Magnetic moments of Co2S2O9 (Fdd2)

The starting structure is that of Te2V2O9 (Fdd2), with V replaced by Co, and Te replaced by S.

VASP relaxed the atoms and the lattice in PBE+U, with PBE PAW potentials (O, S, Co), a 520 eV cutoff, Gaussian smearing of 0.05 eV, U = 3.32 eV on Co d and 5×5×5 k-points along the computed cell's own vectors. r2SCAN was run once at that geometry, with no U, from the same starting spins. The spins are collinear and spin–orbit coupling is left out, so no moment has an orbital part. An atom's moment is the part within a sphere round it, so the atoms' moments needn't add up to the cell's. In a test, such moments on V to Ni lay typically 0.2 to 0.4 μB from measured ordered moments. In a test, a search of spin orders like the one below ended with antiparallel spins for three in four known antiferromagnets, and with parallel ones for seven in eight ferromagnets.

Computing times, on virtual CPUs of a shared server
Method | k-points | Work | Runs | Total CPU time
PBE+U (VASP) | 5×5×5 | 1 cell of 26 atoms, relaxed | 16 | 19 h
r2SCAN (VASP) | 5×5×5 | 1 cell of 26 atoms, fixed geometry | 1 | 3 h
A total includes any relaxation, mostly from another method's geometry, and further runs for band edges, spin states, other properties or references, whose cells and meshes can differ.

The PBE+U formation energy is against the pure elements, each relaxed by the same method but with no U on Co. It includes the fitted corrections of Wang et al. (2021) that the Materials Project uses: −0.687 eV for each O and −1.638 eV for each Co. In a test on known compounds, such values lay typically 0.05 eV per atom from measured enthalpies, and over 0.18 in one case of ten. It doesn't show whether the crystal is stable against other compounds.

The crystal is orthorhombic (Fdd2). Its 26-atom cell in JSON:
{"lattice_angstrom": [[-3.5058, 0.0, -3.5443], [3.5058, 0.0, -3.5443], [-3.5058, -13.187, 0.0]], "species": ["O", "O", "O", "O", "O", "O", "O", "O", "O", "O", "O", "O", "O", "O", "O", "O", "O", "O", "S", "S", "S", "S", "Co", "Co", "Co", "Co"], "fractional": [[0.1075, 0.5017, 0.8796], [0.7371, 0.3722, 0.6204], [0.3722, 0.7371, 0.3796], [0.1078, 0.1078, 0.5], [0.3257, 0.163, 0.3184], [0.5017, 0.1075, 0.1204], [0.8931, 0.5061, 0.4118], [0.963, 0.2724, 0.2204], [0.8443, 0.0549, 0.9118], [0.5945, 0.3941, 0.8184], [0.8021, 0.9334, 0.7204], [0.163, 0.3257, 0.6816], [0.3578, 0.3578, 0.0], [0.0549, 0.8443, 0.0882], [0.3941, 0.5945, 0.1816], [0.5061, 0.8931, 0.5882], [0.2724, 0.963, 0.7796], [0.9334, 0.8021, 0.2796], [0.5539, 0.3791, 0.0918], [0.0372, 0.3957, 0.5918], [0.3791, 0.5539, 0.9082], [0.3957, 0.0372, 0.4082], [0.5014, 0.1071, 0.6929], [0.9442, 0.1643, 0.8071], [0.1643, 0.9442, 0.1929], [0.1071, 0.5014, 0.3071]]}

Spin moments in μB, in the same order of atoms:
PBE+U: −0.02 0.02 −0.02 0.00 −0.01 0.02 −0.67 −0.12 −0.67 −0.01 −0.12 0.01 0.00 0.67 0.01 0.67 0.12 0.12 0.00 0.00 0.00 0.00 1.21 −1.21 1.21 −1.21
r2SCAN: −0.02 0.02 −0.02 0.00 −0.02 0.02 −0.76 −0.15 −0.76 −0.02 −0.15 0.02 0.00 0.76 0.02 0.76 0.15 0.15 0.00 0.00 0.00 0.00 1.14 −1.14 1.14 −1.14

Property | Method and value
Net spin moment of the 26-atom cell | PBE+U gives 0.00 μB, r2SCAN gives 0.00 μB
Formation energy | PBE+U gives −1.001 eV/atom
Volume | PBE+U gives 12.60 Å³ per atom

In PBE+U the state given has antiparallel spins that cancel, and a gap at the computed k-points. Its spins started with sizes of 0.6 μB on Co. The crystal was first relaxed from a start with parallel spins, and two other patterns of signs were then tried at that geometry. The lower lay 12 meV per atom of Co below the first state, so it was relaxed in its turn and is the one given. The first had parallel spins, with a net moment of 8.00 μB for this cell. An order that wasn't tried may lie lower. The relaxation kept the symmetry of the atoms and their starting spins. Any distortions of under 0.02 Å were then averaged out.